Monoclinic Pd6Cu2Ge from first principles

The starting structure is a calculated one from the Alexandria database (agm003486962).

Method
The geometry is from r2SCAN (our DFT code, 500 eV cutoff) under symmetry constraints. Single-point runs followed with the hybrid HSE06 (our DFT code). Values from PBEsol (our DFT code) and the machine-learned potential PET-OMat-S follow a separate relaxation.

Computing times, on virtual CPUs of a shared AMD EPYC server
Method | k-points | One run
r2SCAN (our DFT code) | 9×9×4 | 1.7 min on 1 CPU
r2SCAN (VASP) | 9×9×4 | not given
PBEsol (our DFT code) | 9×9×4 | 57 s on 1 CPU
v2-sregTM (VASP) | 9×9×4 | not given
r2SCAN+SOC (our DFT code) | 9×9×4 | 2.3 min on 2 CPUs
HSE06 (our DFT code) | 9×9×4 | 78 s on 8 CPUs
HISS (our DFT code) | 9×9×4 | 86 s on 8 CPUs
PET-OMat-S | n/a | under 1 s on 1 CPU
One run is the wall time to compute the 9-atom cell from scratch, at fixed geometry with those k-points, plus any analysis of its bands, orbitals and charges, which differs between methods.

HSE06 tends to make a metal's bands too wide and its moments too large, so a GGA is often nearer to measurement. The density of states is a broadened average over interpolated bands, and can be 20% or more from the value at the Fermi level itself.

Structure
data_Pd6Cu2Ge
_symmetry_space_group_name_H-M 'C2/m'
_symmetry_Int_Tables_number 12
_cell_length_a 8.256
_cell_length_b 3.978
_cell_length_c 7.927
_cell_angle_alpha 90
_cell_angle_beta 101.73
_cell_angle_gamma 90
loop_
_atom_site_label
_atom_site_fract_x
_atom_site_fract_y
_atom_site_fract_z
Cu1 0.6866 0 0.2375
Ge1 0 0 0
Pd1 0.0097 0 0.3168
Pd2 0.3375 0 0.4447
Pd3 0.3483 0 0.0961

Properties
Property | r2SCAN | HSE06 | PBEsol | PET-OMat-S
Formation energy (eV/atom) | −0.227 | n/a | −0.239 | −0.231
Volume per atom (Å³) | 14.16 | n/a | 13.86 | 14.56
Bulk modulus (GPa) | n/a | n/a | 186 | 149
Density of states at E_F (states/eV per atom) | 0.42 | 0.26 | 0.48 | n/a
Shear modulus (GPa) | n/a | n/a | 57 | 42
Debye temperature from elasticity (K) | n/a | n/a | 316 | 274
Highest phonon at Γ (cm⁻¹) | n/a | n/a | 241 | 219

It has no band gap in r2SCAN, and the states at the Fermi level are mainly Pd d. It has none in HSE06 or HISS either.

Stability
At 0 K, PBEsol finds no imaginary vibration at the zone centre.